Hexagonal Ta2NbP3 from first principles

This crystal was modelled from Ta2NbN3 (P3; itself made from TaN by substitution) by replacing N by P.

Method
Structure relaxed by PBEsol in the program VASP. Relaxed separately: the machine-learned potential SevenNet-l3i5.

Computing times, on virtual CPUs of a shared server
Method | k-points | One run
PBEsol (VASP) | 6×6×5 | 4.1 min on 1 CPU
r2SCAN (VASP) | 6×6×5 | 2.8 min on 4 CPUs
SevenNet-l3i5 | n/a | under 1 s on 1 CPU
One run is the wall time to compute the 12-atom cell from scratch, at fixed geometry with those k-points, plus any analysis of its bands, orbitals and charges, which differs between methods.

An atom moved by 1.4 Å as the cell relaxed, so its bonds may not be those that it was built with. The density of states is a broadened average over interpolated bands, and can be 20% or more from the value at the Fermi level itself. The formation energy's elemental references include orthorhombic P.

Structure
The crystal is hexagonal (P-62m). Its primitive cell in extended XYZ format, in Å:
12
Lattice="5.6964 0 0 -2.8482 4.9333 0 0 0 6.6306" pbc="T T T"
P 1.899 3.289 0.278
P 4.747 1.644 0.278
P 1.899 0 0.278
P 1.899 3.289 3.59
P 4.747 1.644 3.59
P 1.899 0 3.59
Nb 0 0 1.934
Nb 0 3.289 1.934
Ta 0 3.289 5.249
Ta 2.848 1.644 1.934
Ta 2.848 1.644 5.249
Ta 0 0 5.249

Properties
Method | Formation energy (eV/atom) | Volume per atom (Å³) | Bulk modulus (GPa) | Density of states within 0.4 eV of E_F (states/eV per atom)
PBEsol | −1.040 | 15.53 | n/a | 0.21
SevenNet-l3i5 | −0.978 | 16.00 | 199 | n/a

It has no band gap in PBEsol, and the states at the Fermi level are mainly Ta d and Nb d.

Stability
At 0 K, SevenNet-l3i5 finds no imaginary vibration at the zone centre.